Relaxed structures: BaPbTi2O6

Biaxial strain was applied to BaPbTi2O6 in the (010) plane. Positive strain is tensile. Indices refer to the conventional cell of the ordered crystal (Pmm2). On the tetragonal axes of the simpler crystal in which Ba and Pb aren't told apart, (010) is of the type {100}. The atoms and the rest of the lattice relaxed, so that the only stress is the imposed one.

BaPbTi2O6 (Pmm2), -1.6% biaxial strain in the (010) plane, relaxed in PBEsol (GPAW):
{"group": "Pmm2", "cell": {"a": 3.871, "b": 7.943, "c": 4.025}, "sites": [["Ba", "1d", 0.5, 0.5, 0.58], ["O", "1a", 0, 0, 0.0399], ["O", "1b", 0, 0.5, 0.0668], ["O", "2g", 0, 0.2479, 0.5523], ["O", "2h", 0.5, 0.2471, 0.048], ["Pb", "1c", 0.5, 0, 0.6355], ["Ti", "2g", 0, 0.2475, 0.0985]]}

BaPbTi2O6 (Pmm2), -0.8% biaxial strain in the (010) plane, relaxed in PBEsol (GPAW):
{"group": "Pmm2", "cell": {"a": 3.903, "b": 7.899, "c": 4.057}, "sites": [["Ba", "1d", 0.5, 0.5, 0.5812], ["O", "1a", 0, 0, 0.0359], ["O", "1b", 0, 0.5, 0.0647], ["O", "2g", 0, 0.2484, 0.5491], ["O", "2h", 0.5, 0.2469, 0.048], ["Pb", "1c", 0.5, 0, 0.6423], ["Ti", "2g", 0, 0.2477, 0.1009]]}

BaPbTi2O6 (Pmm2), +0.8% biaxial strain in the (010) plane, relaxed in PBEsol (GPAW):
{"group": "Pmm2", "cell": {"a": 3.965, "b": 7.815, "c": 4.123}, "sites": [["Ba", "1d", 0.5, 0.5, 0.5839], ["O", "1a", 0, 0, 0.0282], ["O", "1b", 0, 0.5, 0.0598], ["O", "2g", 0, 0.2494, 0.5425], ["O", "2h", 0.5, 0.2465, 0.0485], ["Pb", "1c", 0.5, 0, 0.6554], ["Ti", "2g", 0, 0.248, 0.1054]]}

BaPbTi2O6 (Pmm2), +1.6% biaxial strain in the (010) plane, relaxed in PBEsol (GPAW):
{"group": "Pmm2", "cell": {"a": 3.997, "b": 7.774, "c": 4.156}, "sites": [["Ba", "1d", 0.5, 0.5, 0.5855], ["O", "1a", 0, 0, 0.0246], ["O", "1b", 0, 0.5, 0.057], ["O", "2g", 0, 0.2499, 0.5392], ["O", "2h", 0.5, 0.2463, 0.0489], ["Pb", "1c", 0.5, 0, 0.6617], ["Ti", "2g", 0, 0.2481, 0.1075]]}

BaPbTi2O6 (Pmm2), +1.6% biaxial strain in the (010) plane, other dimensions held, relaxed in PBEsol (GPAW):
{"group": "Pmm2", "cell": {"a": 3.997, "b": 7.857, "c": 4.156}, "sites": [["Ba", "1d", 0.5, 0.5, 0.5855], ["O", "1a", 0, 0, 0.0263], ["O", "1b", 0, 0.5, 0.0583], ["O", "2g", 0, 0.2505, 0.5381], ["O", "2h", 0.5, 0.2465, 0.0469], ["Pb", "1c", 0.5, 0, 0.6658], ["Ti", "2g", 0, 0.2484, 0.1071]]}
